Crystal record: Hf3PtS6Se2 (C2/m)

This crystal was modelled from Sn3PtS6Se2 (C2/m; itself made from SnS2 by substitution) by replacing Sn by Hf.

How was it computed?
The geometry is from r2SCAN+rVV10 (VASP, 450 eV cutoff) under symmetry constraints. Single-point runs followed with the hybrid HSE06 (VASP). Values from rev-vdW-DF2 (VASP) follow a separate relaxation.

Computing times, on virtual CPUs of a shared Intel Xeon server
Method | k-points | One run
r2SCAN+rVV10 (VASP) | 8×5×8 | 3.5 min on 16 CPUs
rev-vdW-DF2 (VASP) | 8×5×8 | 2.8 min on 8 CPUs
HSE06 (VASP) | 5×3×5 | 42 min on 16 CPUs
One run is the wall time to compute the 12-atom cell from scratch, at fixed geometry with those k-points, plus any analysis of its bands, orbitals and charges, which differs between methods.

Spin-orbit coupling is left out of the properties listed below, though the crystal holds Pt. The formation energy's elemental references include the S8 molecule.

Where are the atoms?
The crystal is monoclinic (C2/m). Its primitive cell in POSCAR format:
Hf3PtS6Se2
1.0
0 3.638 0
-1.5739 0 6.0032
10.563 -1.819 5.8259
S Se Hf Pt
6 2 3 1
Direct
0.4433 0.909 0.8866
0.3111 0.3548 0.6221
0.94 0.3788 0.8801
0.5567 0.091 0.1134
0.06 0.6212 0.1199
0.6889 0.6452 0.3779
0.8195 0.8514 0.6391
0.1805 0.1486 0.3609
0.75 0.2551 0.5
0.25 0.7449 0.5
0.5 0.5 0
0 0 0

Pt has 6 S at 2.42 to 2.44 Å.

What does the calculation predict?
Property | r2SCAN+rVV10 | HSE06 | rev-vdW-DF2
Band gap (eV) | 0.85 | 1.32 | 0.54
Formation energy (eV/atom) | −1.407 | n/a | −1.272
Volume per atom (Å³) | 22.00 | n/a | 21.68
Harmonic-mean electron mass (m_e) | 0.564 | n/a | n/a
Harmonic-mean hole mass (m_e) | 0.32 | n/a | n/a

In r2SCAN+rVV10 the gap is indirect; the valence edge is mainly Se p and S p; the conduction edge is mainly Pt d, S p and Hf d.